Relaxed structures: Ca2Pd2Au3

Films of Ca2Pd2Au3 with (001) faces were cut to different thicknesses. Each has the bulk's composition, and bare surfaces. Indices refer to the conventional cell of the ordered crystal (C2/m). The in-plane lattice was held at the bulk's, and all atoms relaxed.

Ca2Pd2Au3 (C2/m), relaxed in PBEsol:
{"group": "C2/m", "cell": {"a": 9.663, "b": 4.458, "c": 6.947, "beta": 112.72}, "sites": [["Au", "2a", 0, 0, 0], ["Au", "4i", 0.1228, 0, 0.4375], ["Ca", "4i", 0.1422, 0.5, 0.7657], ["Pd", "4i", 0.1382, 0.5, 0.1969]]}

The (001) surface of Ca2Pd2Au3 (C2/m), 6.4 Å film, relaxed in r2SCAN:
7
Lattice="5.369 0.0106 0 -1.8762 4.067 0 0 0 18.6065" pbc="T T F"
Au 0.872 2.868 6.468
Ca 3.777 1.742 7.705
Pd 1.263 0.583 7.988
Au 1.032 2.943 9.303
Pd 2.678 1.235 10.619
Ca 0.164 0.076 10.902
Au 1.193 3.017 12.139

The (001) surface of Ca2Pd2Au3 (C2/m), 6.4 Å film, relaxed in PBEsol:
7
Lattice="5.3209 0 0 -1.8673 4.0478 0 0 0 18.6065" pbc="T T F"
Au 0.853 2.848 6.508
Ca 3.743 1.726 7.728
Pd 1.254 0.578 7.999
Au 1.017 2.924 9.303
Pd 2.649 1.222 10.608
Ca 0.16 0.074 10.879
Au 1.182 3 12.098

The (001) surface of Ca2Pd2Au3 (C2/m), 12.8 Å film, relaxed in r2SCAN:
14
Lattice="5.369 0.0106 0 -1.8762 4.067 0 0 0 25.0146" pbc="T T F"
Au 0.972 2.914 6.481
Ca 3.791 1.749 7.62
Pd 1.26 0.581 7.951
Au 0.968 2.913 9.288
Pd 2.714 1.252 10.541
Ca 0.132 0.061 10.76
Au 1.042 2.947 12.107
Au 3.931 1.813 12.908
Ca 1.349 0.622 14.254
Pd 2.259 3.509 14.473
Au 4.006 1.848 15.727
Pd 0.22 0.102 17.064
Ca 1.182 3.012 17.394
Au 4.002 1.846 18.533

The (001) surface of Ca2Pd2Au3 (C2/m), 12.8 Å film, relaxed in PBEsol:
14
Lattice="5.3209 0 0 -1.8673 4.0478 0 0 0 25.0146" pbc="T T F"
Au 0.951 2.893 6.551
Ca 3.766 1.737 7.686
Pd 1.265 0.584 7.997
Au 0.959 2.897 9.32
Pd 2.683 1.238 10.563
Ca 0.131 0.06 10.784
Au 1.037 2.933 12.106
Au 3.883 1.791 12.909
Ca 1.335 0.616 14.231
Pd 2.236 3.486 14.452
Au 3.96 1.827 15.695
Pd 0.201 0.093 17.017
Ca 1.153 2.987 17.329
Au 3.968 1.831 18.464

The (001) surface of Ca2Pd2Au3 (C2/m), 19.2 Å film, relaxed in r2SCAN:
21
Lattice="5.369 0.0106 0 -1.8762 4.067 0 0 0 31.4227" pbc="T T F"
Au 0.967 2.913 6.482
Ca 3.775 1.742 7.606
Pd 1.235 0.57 7.927
Au 0.961 2.91 9.271
Pd 2.722 1.256 10.509
Ca 0.139 0.064 10.729
Au 1.073 2.961 12.079
Au 3.96 1.827 12.872
Ca 1.354 0.625 14.187
Pd 2.263 3.51 14.441
Au 3.941 1.818 15.711
Pd 0.25 0.116 16.982
Ca 1.159 3.001 17.235
Au 3.922 1.809 18.551
Au 1.44 0.665 19.344
Ca 2.374 3.561 20.693
Pd -0.209 2.37 20.914
Au 1.552 0.716 22.151
Pd 1.278 3.056 23.496
Ca 4.107 1.894 23.817
Au 1.546 0.713 24.941

The (001) surface of Ca2Pd2Au3 (C2/m), 19.2 Å film, relaxed in PBEsol:
21
Lattice="5.3209 0 0 -1.8673 4.0478 0 0 0 31.4227" pbc="T T F"
Au 0.978 2.906 6.583
Ca 3.776 1.742 7.703
Pd 1.265 0.584 8.004
Au 0.973 2.904 9.334
Pd 2.712 1.251 10.563
Ca 0.158 0.073 10.786
Au 1.079 2.952 12.108
Au 3.924 1.81 12.91
Ca 1.351 0.623 14.203
Pd 2.25 3.492 14.455
Au 3.902 1.8 15.711
Pd 0.234 0.108 16.967
Ca 1.133 2.977 17.22
Au 3.88 1.79 18.513
Au 1.405 0.648 19.314
Ca 2.326 3.527 20.637
Pd -0.228 2.349 20.859
Au 1.51 0.697 22.088
Pd 1.218 3.017 23.419
Ca 4.028 1.858 23.72
Au 1.505 0.694 24.84
